Crystal record: Pd4NiIn (C2/m)

The starting structure is a calculated one from the Alexandria database (agm003745551).

How was it computed?
We optimised the atoms and lattice with plane-wave PBEsol in VASP, keeping the symmetry. We then ran r2SCAN (VASP), TM (VASP) and all-electron LDA (FLEUR) on the result.

Computing times, on virtual CPUs of a shared Intel Xeon server
Method | k-points | One run
PBEsol (VASP) | 9×9×8 | not given
LDA (FLEUR) | 9×9×8 | 16 min on 4 CPUs
r2SCAN (VASP) | 9×9×8 | not given
TM (VASP) | 9×9×8 | not given
One run is the wall time to compute the 6-atom cell from scratch, at fixed geometry with those k-points, plus any analysis of its bands, orbitals and charges, which differs between methods.

TM is Tao and Mo's meta-GGA, which comes from an expansion of the density matrix. The density of states is a broadened average over interpolated bands, and can be 20% or more from the value at the Fermi level itself. The spins were started parallel.

What does the calculation predict?
Property | Method and value
Formation energy (eV/atom) | PBEsol gives −0.236
Spin moment per atom (μB) | PBEsol gives 0.09, r2SCAN gives 0.16, TM gives 0.13, LDA gives 0.00
Volume per atom (Å³) | PBEsol gives 14.65
Density of states within 0.4 eV of E_F (states/eV per atom) | PBEsol gives 1.07, r2SCAN gives 0.75, TM gives 0.92, LDA gives 1.14

It has no band gap in PBEsol, and the states at the Fermi level are mainly Pd d and Ni d.

What is known of its stability?
In PBEsol an antiparallel order lies 5 meV per Ni atom lower.

Where are the atoms?
{"space_group": "C2/m (No. 12)", "abc_angstrom": [4.732, 8.301, 4.716], "angles": [90, 108.42, 90], "sites": [["Ni", "2a", 0, 0, 0], ["Pd", "4g", 0, 0.3318, 0], ["Pd", "4h", 0, 0.1626, 0.5], ["In", "2d", 0, 0.5, 0.5]]}